Relaxed structures: MnCl2

In MnCl2, every Mn atom was replaced by Fe or Co. Each began in the structure of MnCl2, and the atoms and the lattice relaxed within its symmetry.

FeCl2 (C2/m), spin-polarized, not the ground state, relaxed in rev-vdW-DF2 (VASP):
{"group": "C2/m", "cell": {"a": 6.221, "b": 3.448, "c": 6.168, "beta": 110.37}, "sites": [["Cl", "4i", 0.2462, 0, 0.7622], ["Fe", "2a", 0, 0, 0]]}

CoCl2 (C2/m), spin-polarized, not the ground state, relaxed in rev-vdW-DF2 (VASP):
{"group": "C2/m", "cell": {"a": 6.123, "b": 3.469, "c": 6.028, "beta": 110.17}, "sites": [["Cl", "4i", 0.2455, 0.5, 0.233], ["Co", "2a", 0, 0, 0]]}
